Relaxed structures: SbAsTe3

In SbAsTe3, one Te atom in 24 (next to 1 As and 2 Sb) was replaced by Cl, I or Bi. All runs used one cell of 40 atoms, in which the atoms and the lattice relaxed.

Cl substituting for Te (next to 1 As and 2 Sb) in SbAsTe3 (Pnma), 1 in 24, relaxed in r2SCAN+D3(BJ):
40
Lattice="0 -8.3495 0 10.2568 0 -0.0319 -0.0451 4.1747 14.6619" pbc="T T T"
Te 1.745 -7.306 0.509
Te 1.64 -3.131 0.573
As 6.558 -7.306 0.656
As 6.675 -3.131 0.8
Te 5.153 -5.222 1.798
Sb 10.031 -5.173 1.826
Sb 10.031 -1.089 1.826
Te 5.153 -1.04 1.798
Cl 8.452 -7.306 2.897
Te 8.265 -3.131 3.057
Te 2.985 -3.131 4.212
Te 2.978 1.044 4.23
Sb 4.698 -5.222 5.385
Sb 4.698 -1.04 5.385
Te 10.158 -5.235 5.56
Te 10.158 -1.027 5.56
As 1.422 -3.131 6.608
As 1.442 1.044 6.624
Te 6.862 -3.131 6.793
Te 6.859 1.044 6.78
Te 3.298 -5.21 7.838
Te 3.298 -1.052 7.838
As 8.724 -5.222 8.018
As 8.724 -1.04 8.018
Te -0.016 -3.131 9.087
Te -0.021 1.044 9.106
Sb 5.443 -3.131 9.222
Sb 5.455 1.044 9.238
Te 7.142 -5.218 10.427
Te 7.142 -1.044 10.427
Te 2.056 -1.051 11.597
Te 2.056 3.138 11.597
Sb 0.293 -3.131 12.706
Sb 0.244 1.044 12.662
Te 5.106 1.044 12.897
Te 5.133 -3.131 12.981
As 3.625 -1.016 13.925
As 3.625 3.103 13.925
Te 8.473 -1.027 14.105
Te 8.473 3.114 14.105

Cl substituting for Te (next to 1 As and 2 Sb) in SbAsTe3 (Pnma), 1 in 24, relaxed in rVV10:
40
Lattice="0 -8.5579 0 10.5668 0 -0.0084 -0.0131 4.2789 14.5807" pbc="T T T"
Te 1.787 -7.488 0.576
Te 1.666 -3.209 0.645
As 6.798 -7.488 0.683
As 6.883 -3.209 0.836
Te 5.354 -5.357 1.844
Te 5.354 -1.062 1.844
Sb 10.323 -5.308 1.867
Sb 10.323 -1.11 1.867
Cl 8.664 -7.488 2.945
Te 8.52 -3.209 3.122
Te 3.155 -3.209 4.151
Te 3.143 1.07 4.165
Sb 4.911 -5.356 5.36
Sb 4.911 -1.062 5.36
Te 10.528 -5.368 5.491
Te 10.528 -1.051 5.491
As 1.509 -3.209 6.519
As 1.529 1.07 6.533
Te 7.081 -3.209 6.722
Te 7.091 1.07 6.691
Te 3.429 -5.341 7.855
Te 3.429 -1.077 7.855
As 8.987 -5.35 8.038
As 8.987 -1.068 8.038
Te 10.533 -3.209 9.076
Te 10.525 1.07 9.095
Sb 5.584 -3.209 9.184
Sb 5.607 1.07 9.189
Te 7.339 -5.35 10.425
Te 7.339 -1.069 10.425
Te 2.121 -1.08 11.493
Te 2.121 3.219 11.493
Sb 0.305 -3.209 12.634
Sb 0.27 1.07 12.575
Te 5.248 1.07 12.796
Te 5.304 -3.209 12.891
As 3.745 -1.055 13.837
As 3.745 3.194 13.837
Te 8.764 -1.058 13.991
Te 8.764 3.197 13.991

I substituting for Te (next to 1 As and 2 Sb) in SbAsTe3 (Pnma), 1 in 24, relaxed in r2SCAN+D3(BJ):
40
Lattice="0 -8.3928 0 10.2299 0 0.0431 0.0612 4.1964 14.7619" pbc="T T T"
Te 1.727 -7.344 0.495
Te 1.64 -3.147 0.525
As 6.484 -7.344 0.69
As 6.604 -3.147 0.797
Te 5.055 -5.231 1.775
Te 5.055 -1.064 1.775
Sb 9.984 -5.158 1.861
Sb 9.984 -1.137 1.861
Te 8.217 -3.147 3.101
I 8.112 -7.344 3.285
Te 3.097 -3.147 4.305
Te 3.086 1.049 4.307
Sb 4.805 -5.252 5.467
Sb 4.805 -1.043 5.467
Te 10.249 -5.232 5.696
Te 10.249 -1.063 5.696
As 1.536 -3.147 6.688
As 1.537 1.049 6.673
Te 6.938 -3.147 6.911
Te 6.913 1.049 6.94
Te 3.397 -5.25 7.908
Te 3.397 -1.045 7.908
As 8.791 -5.243 8.155
As 8.791 -1.051 8.155
Te 0.064 -3.147 9.161
Te 0.061 1.049 9.164
Sb 5.511 -3.147 9.335
Sb 5.505 1.049 9.383
Te 7.196 -5.24 10.549
Te 7.196 -1.054 10.549
Te 2.129 -1.054 11.662
Te 2.129 3.152 11.662
Sb 0.369 1.049 12.692
Sb 0.378 -3.147 12.798
Te 5.183 1.049 13.036
Te 5.206 -3.147 13.077
As 3.697 -1.037 14.035
As 3.697 3.136 14.035
Te 8.522 -1.041 14.262
Te 8.522 3.14 14.262

I substituting for Te (next to 1 As and 2 Sb) in SbAsTe3 (Pnma), 1 in 24, relaxed in rVV10:
40
Lattice="0 -8.5908 0 10.5626 0 0.0452 0.0667 4.2954 14.6691" pbc="T T T"
Te 1.778 -7.517 0.562
Te 1.691 -3.222 0.593
As 6.722 -7.517 0.689
As 6.837 -3.222 0.836
Te 5.272 -5.362 1.814
Te 5.272 -1.081 1.814
Sb 10.324 -5.283 1.885
Sb 10.324 -1.16 1.885
Te 8.507 -3.222 3.15
I 8.41 -7.517 3.31
Te 3.242 -3.222 4.229
Te 3.225 1.074 4.227
Sb 4.995 -5.377 5.425
Sb 4.995 -1.066 5.425
Te 0.064 -5.353 5.558
Te 0.064 -1.09 5.558
As 1.607 -3.222 6.605
As 1.604 1.074 6.576
Te 7.154 -3.222 6.806
Te 7.122 1.074 6.854
Te 3.519 -5.374 7.915
Te 3.519 -1.069 7.915
As 9.052 -5.368 8.143
As 9.052 -1.075 8.143
Te 10.585 -3.222 9.195
Te 10.583 1.074 9.196
Sb 5.656 -3.222 9.268
Sb 5.647 1.074 9.34
Te 7.399 -5.361 10.527
Te 7.399 -1.082 10.527
Te 2.17 -1.082 11.541
Te 2.17 3.229 11.541
Sb 0.356 1.074 12.607
Sb 0.368 -3.222 12.715
Te 5.347 -3.222 12.945
Te 5.317 1.074 12.912
As 3.795 -1.069 13.908
As 3.795 3.217 13.908
Te 8.825 -1.066 14.121
Te 8.825 3.213 14.121

Bi substituting for Te (next to 1 As and 2 Sb) in SbAsTe3 (Pnma), 1 in 24, relaxed in r2SCAN+D3(BJ):
40
Lattice="0 -8.2642 0 10.2119 0 -0.1293 -0.1822 4.1321 14.8451" pbc="T T T"
Te 1.823 -7.231 0.431
Te 1.892 -3.099 0.417
As 6.563 -7.231 0.625
As 6.659 -3.099 0.559
Te 5.095 -5.169 1.695
Te 5.095 -1.029 1.695
Sb 9.801 -5.199 1.96
Sb 9.801 -1 1.96
Te 8.127 -3.099 3.031
Bi 7.981 -7.231 3.148
Te 2.896 -3.099 4.228
Te 2.892 1.033 4.23
Sb 4.616 -5.161 5.377
Sb 4.616 -1.037 5.377
Te 10.021 -5.191 5.509
Te 10.021 -1.007 5.509
As 1.394 -3.099 6.676
As 1.366 1.033 6.659
Te 6.754 -3.099 6.844
Te 6.738 1.033 6.868
Te 3.25 -5.155 7.871
Te 3.25 -1.043 7.871
As 8.595 -5.173 8.052
As 8.595 -1.026 8.052
Te -0.025 -3.099 9.175
Te -0.028 1.033 9.186
Sb 5.368 -3.099 9.334
Sb 5.382 1.033 9.364
Te 7.135 -5.161 10.467
Te 7.135 -1.038 10.467
Te 1.943 -1.039 11.683
Te 1.943 3.105 11.683
Sb 0.221 -3.099 12.847
Te 4.962 -3.099 12.917
Sb 0.182 1.033 12.907
Te 5.009 1.033 12.966
As 3.433 -1.014 14.061
As 3.433 3.08 14.061
Te 8.329 -1.028 14.279
Te 8.329 3.094 14.279

Bi substituting for Te (next to 1 As and 2 Sb) in SbAsTe3 (Pnma), 1 in 24, relaxed in rVV10:
40
Lattice="0 -8.4728 0 10.5359 0 -0.1172 -0.1715 4.2364 14.7602" pbc="T T T"
Te 1.862 -7.414 0.511
Te 1.93 -3.177 0.482
As 6.799 -7.414 0.59
As 6.88 -3.177 0.581
Te 5.318 -5.304 1.74
Te 5.318 -1.051 1.74
Sb 10.131 -5.336 1.939
Sb 10.131 -1.019 1.939
Te 8.428 -3.177 3.062
Bi 8.29 -7.414 3.189
Te 3.035 -3.177 4.163
Te 3.035 1.059 4.167
Sb 4.807 -5.29 5.35
Te 10.399 -5.328 5.442
Sb 4.807 -1.064 5.35
Te 10.399 -1.026 5.442
As 1.461 -3.177 6.591
As 1.452 1.059 6.592
Te 6.975 -3.177 6.75
Te 6.955 1.059 6.769
Te 3.376 -5.281 7.892
Te 3.376 -1.074 7.892
As 8.859 -5.304 8.062
As 8.859 -1.051 8.062
Te -0.068 -3.177 9.178
Te -0.065 1.059 9.192
Sb 5.527 -3.177 9.292
Sb 5.517 1.059 9.311
Te 7.322 -5.298 10.466
Te 7.322 -1.057 10.466
Te 1.993 -1.072 11.571
Te 1.993 3.19 11.571
Sb 0.222 -3.177 12.779
Te 5.072 -3.177 12.822
Sb 0.2 1.059 12.812
Te 5.119 1.059 12.867
As 3.52 -1.028 13.999
As 3.52 3.147 13.999
Te 8.605 -1.051 14.119
Te 8.605 3.17 14.119
